Computed properties of HfTi4Te10 (P-3m1)

The starting structure is a calculated one, made by putting other elements into a structure from the Materials Project or the Crystallography Open Database and relaxing it with the learned potential PET-OMat.

Method
r2SCAN+D3(BJ): meta-GGA DFT (VASP), gave the structure
HSE06+D3(BJ): hybrid DFT (VASP), at the r2SCAN+D3(BJ) geometry
rev-vdW-DF2: plane-wave DFT (Quantum ESPRESSO), relaxed for itself
LDA: plane-wave DFT (GPAW), at the r2SCAN+D3(BJ) geometry

Computing times, on virtual CPUs of a shared Intel Xeon server
Method | k-points | One run
r2SCAN+D3(BJ) (VASP) | 9×9×1 | not given
r2SCAN+D3(BJ) (GPAW) | 9×9×1 | 11 min on 8 CPUs
rev-vdW-DF2 (Quantum ESPRESSO) | 9×9×1 | not given
LDA (GPAW) | 9×9×1 | 3.7 min on 4 CPUs
r2SCAN+rVV10 (VASP) | 9×9×1 | not given
HSE06+D3(BJ) (VASP) | 8×8×1 | not given
HSE12 (VASP) | 5×5×1 | not given
One run is the wall time to compute the 15-atom cell from scratch, at fixed geometry with those k-points, plus any analysis of its bands, orbitals and charges, which differs between methods. HSE06+D3(BJ) (VASP) takes its exact exchange from every second k-point along each axis.

HSE06+D3(BJ) tends to make a metal's bands too wide and its moments too large, so a GGA is often nearer to measurement. The density of states is a broadened average over interpolated bands, and can be 20% or more from the value at the Fermi level itself.

Structure
The crystal is trigonal, P-3m1 (No. 164), with a = 3.824 Å, c = 32.754 Å. Its sites are Ti 2c (0, 0, 0.2034), 2c (0, 0, 0.4012); Te 2d (1/3, 2/3, 0.0550), 2d (1/3, 2/3, 0.2545), 2d (1/3, 2/3, 0.4522), 2d (2/3, 1/3, 0.3502), 2d (2/3, 1/3, 0.1523); Hf 1a (0, 0, 0).

Properties
Formation energy (eV/atom): r2SCAN+D3(BJ) gives −0.857, rev-vdW-DF2 gives −0.736
Volume per atom (Å³): r2SCAN+D3(BJ) gives 27.65, rev-vdW-DF2 gives 27.23
Density of states within 0.4 eV of E_F (states/eV per atom): r2SCAN+D3(BJ) gives 0.44, HSE06+D3(BJ) gives 0.30, rev-vdW-DF2 gives 0.50, LDA gives 0.53

It has no band gap in r2SCAN+D3(BJ), and the states at the Fermi level are mainly Ti d. It has none in HSE06+D3(BJ) either. SCAN+rVV10 in the program VASP has no result, as its relaxation didn't settle in 14 steps.